Relaxed structures: AgBiSb2Te4

The Ag and Bi atoms of AgBiSb2Te4 were arranged in different patterns on the sites that they share. All patterns used one cell of 16 atoms with 4 of these sites, and the atoms and the lattice relaxed.

AgBiSb2Te4 (Fmmm), relaxed in r2SCAN:
{"group": "Fmmm", "cell": {"a": 8.891, "b": 8.911, "c": 12.322}, "sites": [["Ag", "4a", 0, 0, 0], ["Bi", "4b", 0, 0, 0.5], ["Sb", "8f", 0.25, 0.25, 0.25], ["Te", "8e", 0.25, 0.25, 0], ["Te", "8i", 0, 0, 0.2436]]}

AgBiSb2Te4 (Fmmm), relaxed in PBEsol:
{"group": "Fmmm", "cell": {"a": 8.771, "b": 8.803, "c": 12.155}, "sites": [["Ag", "4a", 0, 0, 0], ["Bi", "4b", 0, 0, 0.5], ["Sb", "8f", 0.25, 0.25, 0.25], ["Te", "8e", 0.25, 0.25, 0], ["Te", "8i", 0, 0, 0.2406]]}

AgBiSb2Te4 (Fmmm), relaxed in r2SCAN+D3(BJ):
{"group": "Fmmm", "cell": {"a": 8.827, "b": 8.845, "c": 12.235}, "sites": [["Ag", "4a", 0, 0, 0], ["Bi", "4b", 0, 0, 0.5], ["Sb", "8f", 0.25, 0.25, 0.25], ["Te", "8e", 0.25, 0.25, 0], ["Te", "8i", 0, 0, 0.243]]}

AgBiSb2Te4 (Cmmm), relaxed in r2SCAN:
{"group": "Cmmm", "cell": {"a": 8.809, "b": 12.376, "c": 4.452}, "sites": [["Ag", "2a", 0, 0, 0], ["Bi", "2b", 0, 0.5, 0], ["Sb", "4f", 0.25, 0.25, 0.5], ["Te", "4h", 0.2396, 0, 0.5], ["Te", "4i", 0, 0.2434, 0]]}

AgBiSb2Te4 (Cmmm), relaxed in PBEsol:
{"group": "Cmmm", "cell": {"a": 8.644, "b": 12.223, "c": 4.41}, "sites": [["Ag", "2a", 0, 0, 0], ["Bi", "2b", 0, 0.5, 0], ["Sb", "4f", 0.25, 0.25, 0.5], ["Te", "4h", 0.2344, 0, 0.5], ["Te", "4i", 0, 0.242, 0]]}

AgBiSb2Te4 (Pmmm), relaxed in r2SCAN:
{"group": "Pmmm", "cell": {"a": 4.426, "b": 6.256, "c": 8.801}, "sites": [["Ag", "1a", 0, 0, 0], ["Bi", "1c", 0, 0, 0.5], ["Sb", "2t", 0.5, 0.5, 0.2442], ["Te", "1e", 0, 0.5, 0], ["Te", "1g", 0, 0.5, 0.5], ["Te", "2s", 0.5, 0, 0.2402]]}

AgBiSb2Te4 (Pmmm), relaxed in PBEsol:
{"group": "Pmmm", "cell": {"a": 4.385, "b": 6.177, "c": 8.637}, "sites": [["Ag", "1a", 0, 0, 0], ["Bi", "1c", 0, 0, 0.5], ["Sb", "2t", 0.5, 0.5, 0.2448], ["Te", "1e", 0, 0.5, 0], ["Te", "1g", 0, 0.5, 0.5], ["Te", "2s", 0.5, 0, 0.2344]]}

AgBiSb2Te4 (Pmmm), relaxed in r2SCAN+D3(BJ):
{"group": "Pmmm", "cell": {"a": 4.396, "b": 6.21, "c": 8.735}, "sites": [["Ag", "1a", 0, 0, 0], ["Bi", "1c", 0, 0, 0.5], ["Sb", "2t", 0.5, 0.5, 0.2443], ["Te", "1e", 0, 0.5, 0], ["Te", "1g", 0, 0.5, 0.5], ["Te", "2s", 0.5, 0, 0.2389]]}
